Relaxed structures: Ti2TaVSi4

One point defect at a time was put into Ti2TaVSi4: Si-on-Ti antisite (next to 8 Si and 4 V); Ta-on-V antisite; Ta vacancy. The perfect cell has 32 atoms. Its lattice was held, and the atoms relaxed.

Ti2TaVSi4 (Pmm2), relaxed in PBE:
{"group": "Pmm2", "cell": {"a": 3.522, "b": 7.474, "c": 4.436}, "sites": [["Si", "2g", 0, 0.2435, 0.4489], ["Si", "2h", 0.5, 0.2419, 0.9464], ["Ta", "1b", 0, 0.5, 0.9505], ["Ti", "1a", 0, 0, 0.9516], ["Ti", "1d", 0.5, 0.5, 0.4502], ["V", "1c", 0.5, 0, 0.4511]]}

A neutral Si-on-Ti antisite (next to 8 Si and 4 V) in Ti2TaVSi4 (Pmm2), 32-atom cell, relaxed in PBE:
{"group": "Fmm2", "cell": {"a": 14.09, "b": 14.948, "c": 8.872}, "sites": [["Si", "4a", 0, 0, 0.0235], ["Si", "8c", 0, 0.1244, 0.2951], ["Si", "8c", 0, 0.1252, 0.7593], ["Si", "16e", 0.1227, 0.1192, 0.0255], ["Si", "16e", 0.1249, 0.1222, 0.5327], ["Si", "16e", 0.2499, 0.1194, 0.7756], ["Ta", "8b", 0.25, 0.25, 0.0232], ["Ta", "8c", 0, 0.2493, 0.5237], ["Ti", "4a", 0, 0, 0.523], ["Ti", "8d", 0.2456, 0, 0.5218], ["Ti", "16e", 0.1256, 0.2492, 0.2737], ["V", "8d", 0.1204, 0, 0.786], ["V", "8d", 0.1209, 0, 0.2585]]}

A neutral Ta-on-V antisite in Ti2TaVSi4 (Pmm2), 32-atom cell, relaxed in PBE:
{"group": "Fmm2", "cell": {"a": 14.09, "b": 14.948, "c": 8.872}, "sites": [["Si", "8c", 0, 0.1211, 0.886], ["Si", "8c", 0, 0.1211, 0.4146], ["Si", "16e", 0.1241, 0.1229, 0.6504], ["Si", "16e", 0.1295, 0.1234, 0.1505], ["Si", "16e", 0.25, 0.1216, 0.4004], ["Ta", "4a", 0, 0, 0.1504], ["Ta", "16e", 0.1251, 0.25, 0.9003], ["Ti", "8b", 0.25, 0.25, 0.1503], ["Ti", "8c", 0, 0.2452, 0.1503], ["Ti", "8d", 0.1262, 0, 0.403], ["Ti", "8d", 0.1262, 0, 0.8979], ["V", "4a", 0, 0, 0.6504], ["V", "8d", 0.2488, 0, 0.6504]]}

A neutral Ta vacancy in Ti2TaVSi4 (Pmm2), 32-atom cell, relaxed in PBE:
31
Lattice="-7.0449 0 -4.4361 7.0449 0 -4.4361 0 -7.474 -4.4361" pbc="T T T"
Ti -0.007 -7.444 -13.197
Si -0.007 -5.626 -10.772
Ti -0.007 -7.469 -8.797
Si -1.767 -1.798 -8.758
Si 1.753 -1.798 -8.758
Ti -3.569 -7.42 -8.709
Ti 3.555 -7.42 -8.709
Ta -3.471 -3.767 -8.6
Ta -0.007 -3.768 -8.598
Ta 3.457 -3.767 -8.6
Si -1.771 -5.689 -8.5
Si 1.757 -5.689 -8.5
Si -5.394 -5.558 -8.321
Si 5.381 -5.558 -8.321
Si -0.007 -5.76 -6.571
Si -0.007 -1.812 -6.623
Ti -5.302 -3.642 -6.474
Ti 5.288 -3.642 -6.474
Si -3.468 -1.851 -6.464
Si 3.454 -1.851 -6.464
V -1.771 -0.037 -6.476
V 1.757 -0.037 -6.476
Si -3.551 -5.643 -6.418
Si 3.537 -5.643 -6.418
Ti -1.745 -3.789 -6.258
Ti 1.731 -3.789 -6.258
Si -1.754 -1.842 -4.228
Si 1.74 -1.842 -4.228
Si -0.007 -1.778 -2.079
V -1.806 -0.066 -2.093
V 1.792 -0.066 -2.093
